Monoclinic Pt8GeSi7 from first principles

This crystal was derived from Ni8GeSi7 (Pm; itself made from NiSi by substitution) by replacing Ni by Pt.

The geometry is from PBE (420 eV cutoff) under symmetry constraints. Values from the machine-learned potential PET-OMat-S follow a separate relaxation.

Computing times, on virtual CPUs of a shared Intel Xeon (Granite Rapids) server
Method | k-points | One run
PBE | 6×9×3 | 2.1 min on 4 CPUs
r2SCAN | 6×9×3 | 8.5 min on 1 CPU
PET-OMat-S | n/a | under 1 s on 1 CPU
One run is the wall time to compute the 16-atom cell from scratch, at fixed geometry with those k-points, plus any analysis of its bands, orbitals and charges, which differs between methods.

The density of states is a broadened average over interpolated bands, and can be 20% or more from the value at the Fermi level itself.

The crystal is monoclinic (Pm). Its primitive cell in extended XYZ format, in Å:
16
Lattice="-0.0049 5.6811 0 0 0 3.6383 12.062 -0.0024 0" pbc="T T T"
Si 3.535 4.664 1.819
Si 2.528 1.029 0
Si 5.53 1.824 1.819
Si 0.524 3.869 0
Si 9.528 4.646 1.819
Si 8.546 1.011 0
Si 6.514 3.859 0
Pt 4.198 2.803 0
Pt 1.889 2.879 1.819
Pt 4.865 5.648 0
Pt 1.231 0.004 1.819
Pt 10.116 2.843 0
Pt 7.829 2.891 1.819
Pt 10.874 5.602 0
Pt 7.212 0.047 1.819
Ge 11.539 1.811 1.819

Method | Formation energy (eV/atom) | Volume per atom (Å³) | Density of states within 0.4 eV of E_F (states/eV per atom)
PBE | −0.639 | 15.58 | 0.26
PET-OMat-S | −0.638 | 15.50 | n/a

It has no band gap in PBE.

At 0 K, PET-OMat-S finds it unstable, with imaginary vibration at the zone centre (down to 34i cm⁻¹).